Computed properties of SrGe2I3Br3 (Cm)

This crystal was derived from PbGe2Br6 (C2/m) by replacing Pb by Sr, then replacing 50% of the Br by I in an ordered pattern.

VASP relaxed the cell in r2SCAN+rVV10, with PBE PAW potentials (Ge_d, Br, Sr_sv, I), a 500 eV cutoff, Gaussian smearing of 0.02 eV. That geometry also served for the hybrid HSE06 (VASP). A copy was also relaxed with rev-vdW-DF2 (VASP).

Computing times, on virtual CPUs of a shared Intel Xeon server
Method | k-points | One run
r2SCAN+rVV10 (VASP) | 6×3×6 | 4.8 min on 6 CPUs
rev-vdW-DF2 (VASP) | 6×3×6 | 2.7 min on 4 CPUs
MS2 (VASP) | 6×3×6 | 15 min on 2 CPUs
HSE06 (VASP) | 3×2×3 | 4.9 min on 8 CPUs
One run is the wall time to compute the 9-atom cell from scratch, at fixed geometry with those k-points, plus any analysis of its bands, orbitals and charges, which differs between methods.

Spin-orbit coupling is left out of the properties listed below, though the crystal holds I. The formation energy's elemental references include the Br2 molecule and the I2 molecule.

{"space_group": "Cm (No. 8)", "abc_angstrom": [17.938, 4.287, 8.38], "angles": [90, 99.76, 90], "sites": [["Ge", "2a", 0.3283, 0, 0.6569], ["Ge", "2a", 0.6705, 0, 0.3418], ["Br", "2a", 0.1796, 0, 0.1181], ["I", "2a", 0.8247, 0, 0.9041], ["I", "2a", 0.1621, 0, 0.5915], ["Br", "2a", 0.8282, 0, 0.4268], ["Br", "2a", 0.493, 0, 0.7232], ["I", "2a", 0.5013, 0, 0.2618], ["Sr", "2a", 0.0124, 0, 0.9758]]}

Property | r2SCAN+rVV10 | HSE06 | rev-vdW-DF2
Band gap (eV) | 2.58 | 3.10 | 2.32
Formation energy (eV/atom) | −1.216 | n/a | −1.206
Volume per atom (Å³) | 35.28 | n/a | 35.38
Harmonic-mean electron mass (m_e) | 0.554 | n/a | n/a

In r2SCAN+rVV10 the gap is indirect; the valence edge is mainly I p and Br p; the conduction edge is mainly Ge p. HLE16 in the program VASP disagrees on the harmonic-mean electron mass, giving 0.863 m_e.